Relaxed structures: Mg8In3

Films of Mg8In3 with (100) faces were cut to different thicknesses. Each has the bulk's composition, and bare surfaces. Indices refer to the conventional cell of the ordered crystal (C2/m). On the cubic axes of the simpler crystal in which Mg and In aren't told apart, (100) is of the type {510}. The in-plane lattice was held at the bulk's, and all atoms relaxed.

Mg8In3 (C2/m), relaxed in PBEsol (VASP):
{"group": "C2/m", "cell": {"a": 9.879, "b": 4.464, "c": 11.462, "beta": 104.51}, "sites": [["In", "2a", 0, 0, 0], ["In", "4i", 0.0979, 0, 0.6401], ["Mg", "4i", 0.0471, 0.5, 0.8186], ["Mg", "4i", 0.1336, 0.5, 0.4543], ["Mg", "4i", 0.1792, 0, 0.2711], ["Mg", "4i", 0.2255, 0.5, 0.0893]]}

The (100) surface of Mg8In3 (C2/m), 4.8 Å film, relaxed in r2SCAN (VASP):
11
Lattice="4.4671 0 0 0 11.4611 0 0 0 17.3147" pbc="T T F"
Mg 0 9.559 6.965
Mg 2.234 7.504 7.313
Mg 0 5.341 7.389
In 2.234 3.31 7.569
Mg 0 1.265 7.798
In 2.234 10.227 8.657
Mg 0 7.728 9.516
In 2.234 5.683 9.745
Mg 0 3.651 9.926
Mg 2.234 1.489 10.002
Mg 0 10.895 10.349

The (100) surface of Mg8In3 (C2/m), 4.8 Å film, relaxed in PBEsol (VASP):
11
Lattice="4.4635 0 0 0 11.4618 0 0 0 17.3147" pbc="T T F"
Mg 0 9.598 6.874
Mg 2.232 7.53 7.233
Mg 0 5.34 7.384
In 2.232 3.272 7.643
Mg 0 1.212 7.83
In 2.232 10.227 8.657
Mg 0 7.781 9.485
In 2.232 5.722 9.672
Mg 0 3.653 9.93
Mg 2.232 1.463 10.081
Mg 0 10.857 10.441

The (100) surface of Mg8In3 (C2/m), 9.6 Å film, relaxed in r2SCAN (VASP):
22
Lattice="4.4671 0 0 0 11.4611 0 0 0 22.0987" pbc="T T F"
Mg 0 9.807 6.765
Mg 2.234 7.628 7.134
Mg 0 5.441 7.307
In 2.234 3.448 7.694
Mg 0 1.204 7.96
In 2.234 10.323 8.699
Mg 0 7.962 9.255
In 2.234 5.892 9.766
Mg 0 3.739 9.894
Mg 2.234 1.518 10.182
Mg 0 10.708 10.708
Mg 2.234 8.511 11.39
Mg 0 6.241 11.917
Mg 2.234 4.02 12.204
In 0 1.866 12.332
Mg 2.234 11.258 12.844
In 0 8.897 13.4
Mg 2.234 6.554 14.139
In 0 4.31 14.405
Mg 2.234 2.317 14.792
Mg 0 0.13 14.965
Mg 2.234 9.412 15.334

The (100) surface of Mg8In3 (C2/m), 9.6 Å film, relaxed in PBEsol (VASP):
22
Lattice="4.4635 0 0 0 11.4618 0 0 0 22.0987" pbc="T T F"
Mg 0 9.809 6.754
Mg 2.232 7.612 7.103
Mg 0 5.418 7.301
In 2.232 3.423 7.737
Mg 0 1.191 7.971
In 2.232 10.313 8.707
Mg 0 7.965 9.238
In 2.232 5.892 9.754
Mg 0 3.728 9.911
Mg 2.232 1.505 10.206
Mg 0 10.709 10.719
Mg 2.232 8.511 11.38
Mg 0 6.253 11.893
Mg 2.232 4.031 12.188
In 0 1.867 12.345
Mg 2.232 11.255 12.861
In 0 8.907 13.392
Mg 2.232 6.568 14.128
In 0 4.336 14.361
Mg 2.232 2.341 14.798
Mg 0 0.147 14.995
Mg 2.232 9.412 15.345

The (100) surface of Mg8In3 (C2/m), 14.4 Å film, relaxed in r2SCAN (VASP):
33
Lattice="4.4671 0 0 0 11.4611 0 0 0 26.8826" pbc="T T F"
Mg 0 9.781 6.734
Mg 2.234 7.575 7.088
Mg 0 5.373 7.322
In 2.234 3.343 7.769
Mg 0 1.171 7.98
In 2.234 10.362 8.597
Mg 0 7.955 9.188
In 2.234 5.887 9.716
Mg 0 3.71 9.943
Mg 2.234 1.476 10.268
Mg 0 10.712 10.696
Mg 2.234 8.542 11.32
Mg 0 6.308 11.851
Mg 2.234 4.111 12.199
In 0 1.905 12.396
Mg 2.234 11.22 12.888
In 0 8.993 13.441
Mg 2.234 6.765 13.995
In 0 4.619 14.486
Mg 2.234 2.413 14.684
Mg 0 0.216 15.031
Mg 2.234 9.444 15.562
Mg 0 7.273 16.186
Mg 2.234 5.048 16.615
Mg 0 2.814 16.939
In 2.234 0.637 17.167
Mg 0 10.031 17.695
In 2.234 7.623 18.286
Mg 0 5.353 18.902
In 2.234 3.181 19.114
Mg 0 1.151 19.561
Mg 2.234 10.41 19.795
Mg 0 8.205 20.148

The (100) surface of Mg8In3 (C2/m), 14.4 Å film, relaxed in PBEsol (VASP):
33
Lattice="4.4635 0 0 0 11.4618 0 0 0 26.8826" pbc="T T F"
Mg 0 9.773 6.72
Mg 2.232 7.553 7.063
Mg 0 5.347 7.31
In 2.232 3.318 7.79
Mg 0 1.149 7.984
In 2.232 10.351 8.618
Mg 0 7.949 9.179
In 2.232 5.871 9.709
Mg 0 3.697 9.956
Mg 2.232 1.469 10.287
Mg 0 10.71 10.713
Mg 2.232 8.537 11.316
Mg 0 6.307 11.843
Mg 2.232 4.115 12.204
In 0 1.907 12.419
Mg 2.232 11.211 12.898
In 0 8.993 13.441
Mg 2.232 6.776 13.985
In 0 4.618 14.463
Mg 2.232 2.409 14.679
Mg 0 0.217 15.039
Mg 2.232 9.449 15.566
Mg 0 7.276 16.17
Mg 2.232 5.056 16.596
Mg 0 2.827 16.926
In 2.232 0.653 17.174
Mg 0 10.038 17.704
In 2.232 7.635 18.264
Mg 0 5.375 18.899
In 2.232 3.206 19.092
Mg 0 1.178 19.573
Mg 2.232 10.433 19.819
Mg 0 8.213 20.163
